TaPb2 (Fddd)

This crystal was built from TaSn2 (Fddd) by replacing Sn by Pb.

Structure relaxed by r2SCAN in the program VASP. Relaxed separately: PBEsol (VASP) and the machine-learned potential PET-OMAD-S.

Computing times, on virtual CPUs of a shared Intel Xeon server
Method | k-points | One run
r2SCAN (VASP) | 7×7×7 | 4.1 min on 12 CPUs
PBEsol (VASP) | 7×7×7 | 2.8 min on 6 CPUs
r2SCAN-L (VASP) | 7×7×7 | 3.4 min on 8 CPUs
PET-OMAD-S | n/a | under 1 s on 1 CPU
One run is the wall time to compute the 12-atom cell from scratch, at fixed geometry with those k-points, plus any analysis of its bands, orbitals and charges, which differs between methods.

The density of states is a broadened average over interpolated bands, and can be 20% or more from the value at the Fermi level itself.

The crystal is orthorhombic (Fddd). Its primitive cell in extended XYZ format, in Å:
12
Lattice="5.8597 0 0 -2.9299 -4.9935 0 -2.9299 0 -9.9323" pbc="T T T"
Pb -1.465 -0.826 -4.966
Pb 2.93 -1.671 0
Pb -1.465 -4.168 -4.966
Pb 0 -3.323 0
Pb 1.465 -2.497 -6.601
Pb 2.93 0 -8.298
Pb 1.465 -2.497 -3.332
Pb 0 0 -1.635
Ta -1.465 -2.497 -2.421
Ta 2.93 0 -2.545
Ta -1.465 -2.497 -7.511
Ta 0 0 -7.387

At 0 K, PET-OMAD-S finds no imaginary vibration in a supercell of 48 atoms. In r2SCAN it is unstable against its elements.

Property | r2SCAN | PBEsol | PET-OMAD-S
Formation energy (eV/atom) | 0.253 | 0.265 | 0.271
Volume per atom (Å³) | 24.22 | 23.59 | 23.54
Bulk modulus (GPa) | n/a | n/a | 94
Density of states within 0.4 eV of E_F (states/eV per atom) | 0.51 | 0.54 | n/a

It has no band gap in r2SCAN, and the states at the Fermi level are mainly Ta d and Pb p.